Monoclinic Mg15Rh3Cu2Hg from first principles

Mg15Rh3Cu2Hg was modelled from Mg5RhAg (P4/mmm) by replacing Ag by Cu, then replacing 33.3% of the Cu by Hg in an ordered pattern.

The geometry is from PBEsol (420 eV cutoff) under symmetry constraints. Values from the hybrid HSE06, the machine-learned potential PET-OMAD-S and r2SCAN follow a separate relaxation.

Computing times, on virtual CPUs of a shared AMD EPYC server
Method | k-points | One run
PBEsol | 6×6×4 | 86 s on 2 CPUs
r2SCAN | 6×6×4 | 2 min on 2 CPUs
HSE06 | 6×6×4 | 3 min on 16 CPUs
PET-OMAD-S | n/a | under 1 s on 1 CPU
One run is the wall time to compute the 21-atom cell from scratch, at fixed geometry with those k-points, plus any analysis of its bands, orbitals and charges, which differs between methods.

HSE06 tends to make a metal's bands too wide and its moments too large, so a GGA is often nearer to measurement. The density of states is a broadened average over interpolated bands, and can be 20% or more from the value at the Fermi level itself.

Formation energy (eV/atom): PBEsol gives −0.151, HSE06 gives −0.227, PET-OMAD-S gives −0.159, r2SCAN gives −0.171
Volume per atom (Å³): PBEsol gives 19.13, HSE06 gives 19.53, PET-OMAD-S gives 19.11, r2SCAN gives 19.28
Bulk modulus (GPa): r2SCAN gives 60
Density of states within 0.4 eV of E_F (states/eV per atom): PBEsol gives 0.42, HSE06 gives 0.36, r2SCAN gives 0.40
Shear modulus (GPa): r2SCAN gives 25
Debye temperature from elasticity (K): r2SCAN gives 305

It has no band gap in PBEsol. It has none in HSE06 either.

At 0 K, r2SCAN finds no imaginary vibration at the zone centre, though PET-OMAD-S finds a vibration that is very soft or unstable.

{"space_group": "C2/m (No. 12)", "abc_angstrom": [14.451, 6.421, 9.14], "angles": [90, 108.7, 90], "sites": [["Mg", "4i", 0.1662, 0, 0.3333], ["Mg", "2b", 0, 0.5, 0], ["Mg", "8j", 0.0094, 0.2581, 0.7314], ["Mg", "8j", 0.1818, 0.2598, 0.0793], ["Mg", "8j", 0.3421, 0.2504, 0.4073], ["Rh", "2c", 0, 0, 0.5], ["Rh", "4i", 0.3334, 0, 0.1674], ["Hg", "2a", 0, 0, 0], ["Cu", "4i", 0.3325, 0, 0.6652]]}